Crystal record: KNaTeO3 (P3)

This crystal was modelled from K2TeO3 (P-3) by replacing 50% of the K by Na in an ordered pattern.

Method
We optimised the atoms and lattice with plane-wave PBEsol in VASP, keeping the symmetry. We then ran the hybrid HSE06@PBE (GPAW) on the result. For comparison we relaxed it with the machine-learned potential MACE-MPA-0.

Computing times, on virtual CPUs of a shared server
Method | k-points | One run
PBEsol (VASP) | 5×5×4 | not given
HSE06@PBE (GPAW) | 3×3×2 | 2.3 min on 4 CPUs
MACE-MPA-0 | n/a | under 1 s on 1 CPU
One run is the wall time to compute the 12-atom cell from scratch, at fixed geometry with those k-points, plus any analysis of its bands, orbitals and charges, which differs between methods.

The HSE06@PBE k-mesh misses a band edge, which was reached by a step of 0.09 eV along the PBEsol bands. Spin-orbit coupling is left out of the properties listed below, though the crystal holds Te. In PBEsol, the conduction edge lies off the points of symmetry and was only roughly located, which at times puts the electron mass 10% or more off.

Properties
Property | PBEsol | HSE06@PBE | MACE-MPA-0
Band gap (eV) | 3.44 | 4.71 | n/a
Formation energy (eV/atom) | −1.519 | n/a | −1.616
Volume per atom (Å³) | 17.31 | n/a | 18.44
Harmonic-mean electron mass (m_e) | 1.356 | n/a | n/a

In PBEsol the gap is indirect; the valence edge is mainly O p; the conduction edge is mainly O p and Te p. SCAN in the program VASP has no result, as its relaxation didn't settle in 14 steps.

Stability
At 0 K, PBEsol finds it unstable, with imaginary vibration at the zone centre (down to 32i cm⁻¹).

Structure
The crystal is trigonal (P3). Its primitive cell in POSCAR format:
KNaTeO3
1.0
6.0266 0 0
-3.0133 5.2192 0
0 0 6.6051
O Na K Te
6 2 2 2
Direct
0.9393 0.3238 0.7504
0.3845 0.0607 0.7504
0.6762 0.6155 0.7504
0.1 0.736 0.2425
0.264 0.364 0.2425
0.636 0.9 0.2425
0 0 0.0248
0.3333 0.6667 0.6094
0 0 0.5136
0.6667 0.3333 0.3857
0.6667 0.3333 0.8818
0.3333 0.6667 0.1062